Computed properties of In2CdMnCl6 (R3)

This crystal was built from Ag2CdMnCl6 (R3; itself made from NaMnCl3 by substitution) by replacing Ag by In.

VASP relaxed the cell in PBEsol, with PBE PAW potentials (Cl, Mn_pv, Cd, In_d), a 500 eV cutoff, Gaussian smearing of 0.02 eV. A copy was also relaxed with the machine-learned potential MACE-MPA-0.

Computing times, on virtual CPUs of a shared server
Method | k-points | One run
PBEsol (VASP) | 5×5×5 | 3.3 min on 8 CPUs
MACE-MPA-0 | n/a | under 1 s on 1 CPU
One run is the wall time to compute the 10-atom cell from scratch, at fixed geometry with those k-points, plus any analysis of its bands, orbitals and charges, which differs between methods.

The formation energy's elemental references include antiferromagnetic fcc Mn. In PBEsol, the valence edge lies off the points of symmetry and was only roughly located, which at times puts the hole mass 10% or more off. The spins were started parallel, and another order may lie lower.

The crystal is trigonal (R3). Its primitive cell in POSCAR format:
In2CdMnCl6
1.0
3.3399 1.9283 7.1743
-3.3399 1.9283 7.1743
0 -3.8566 7.1743
Cl Mn In Cd
6 1 2 1
Direct
0.9493 0.5562 0.2926
0.2926 0.9493 0.5562
0.4368 0.6884 0.0785
0.0785 0.4368 0.6884
0.6884 0.0785 0.4368
0.5562 0.2926 0.9493
0.3353 0.3353 0.3353
0.8564 0.8564 0.8564
0.142 0.142 0.142
0.6645 0.6645 0.6645

Mn has 6 Cl at 2.49 to 2.52 Å; Cd has 6 Cl at 2.62 to 2.63 Å; In has 6 Cl at 2.96 to 3.40 Å.

At 0 K, MACE-MPA-0 finds almost no stiffness against one strain.

Property | Method and value
Band gap (eV) | PBEsol gives 1.74
Formation energy (eV/atom) | PBEsol gives −0.952, MACE-MPA-0 gives −1.107
Spin moment per atom (μB) | PBEsol gives 0.50
Volume per atom (Å³) | PBEsol gives 27.72, MACE-MPA-0 gives 32.35
Harmonic-mean electron mass (m_e) | PBEsol gives 1.452
Harmonic-mean hole mass (m_e) | PBEsol gives 1.46

In PBEsol the valence edge is mainly Mn d and Cl p; the conduction edge is mainly Mn d.